Relaxed structures: ScNbO4

Shear strain was applied to ScNbO4 between [001] and [100]. The strain is the decrease of the right angle between them, in hundredths of a radian. Indices refer to the conventional cell of the ordered crystal (Cmmm). On the tetragonal axes of the simpler crystal in which Sc and Nb aren't told apart, [001] is of the type <001> and [100] is of the type <110>. Only the atoms relaxed in the strained cells.

ScNbO4 (Cmmm), unstable to distortion according to a learned potential, relaxed in PBEsol (VASP):
{"group": "Cmmm", "cell": {"a": 6.678, "b": 6.866, "c": 3.128}, "sites": [["Nb", "2c", 0, 0.5, 0.5], ["O", "4h", 0.2048, 0, 0.5], ["O", "4i", 0, 0.3113, 0], ["Sc", "2a", 0, 0, 0]]}

ScNbO4 (Cmmm), +2.25% shear strain between [001] and [100], relaxed in PBE (Quantum ESPRESSO):
{"group": "C2/m", "cell": {"a": 6.703, "b": 6.919, "c": 3.135, "beta": 91.29}, "sites": [["Nb", "2d", 0, 0.5, 0.5], ["O", "4g", 0, 0.3136, 0], ["O", "4i", 0.2066, 0, 0.5026], ["Sc", "2a", 0, 0, 0]]}

ScNbO4 (Cmmm), +2.25% shear strain between [001] and [100], relaxed in PBEsol (VASP):
{"group": "C2/m", "cell": {"a": 6.678, "b": 6.866, "c": 3.128, "beta": 91.29}, "sites": [["Nb", "2d", 0, 0.5, 0.5], ["O", "4g", 0, 0.3113, 0], ["O", "4i", 0.2049, 0, 0.5032], ["Sc", "2a", 0, 0, 0]]}

ScNbO4 (Cmmm), +4.5% shear strain between [001] and [100], relaxed in PBE (Quantum ESPRESSO):
{"group": "C2/m", "cell": {"a": 6.705, "b": 6.919, "c": 3.135, "beta": 92.58}, "sites": [["Nb", "2d", 0, 0.5, 0.5], ["O", "4g", 0, 0.3135, 0], ["O", "4i", 0.2067, 0, 0.5051], ["Sc", "2a", 0, 0, 0]]}

ScNbO4 (Cmmm), +4.5% shear strain between [001] and [100], relaxed in PBEsol (VASP):
{"group": "C2/m", "cell": {"a": 6.679, "b": 6.866, "c": 3.129, "beta": 92.58}, "sites": [["Nb", "2d", 0, 0.5, 0.5], ["O", "4g", 0, 0.3112, 0], ["O", "4i", 0.2051, 0, 0.5065], ["Sc", "2a", 0, 0, 0]]}

ScNbO4 (Cmmm), +6.75% shear strain between [001] and [100], relaxed in PBE (Quantum ESPRESSO):
{"group": "C2/m", "cell": {"a": 6.707, "b": 6.919, "c": 3.136, "beta": 93.87}, "sites": [["Nb", "2d", 0, 0.5, 0.5], ["O", "4g", 0, 0.3134, 0], ["O", "4i", 0.207, 0, 0.5078], ["Sc", "2a", 0, 0, 0]]}

ScNbO4 (Cmmm), +6.75% shear strain between [001] and [100], relaxed in PBEsol (VASP):
{"group": "C2/m", "cell": {"a": 6.681, "b": 6.866, "c": 3.13, "beta": 93.87}, "sites": [["Nb", "2d", 0, 0.5, 0.5], ["O", "4g", 0, 0.3111, 0], ["O", "4i", 0.2053, 0, 0.5098], ["Sc", "2a", 0, 0, 0]]}
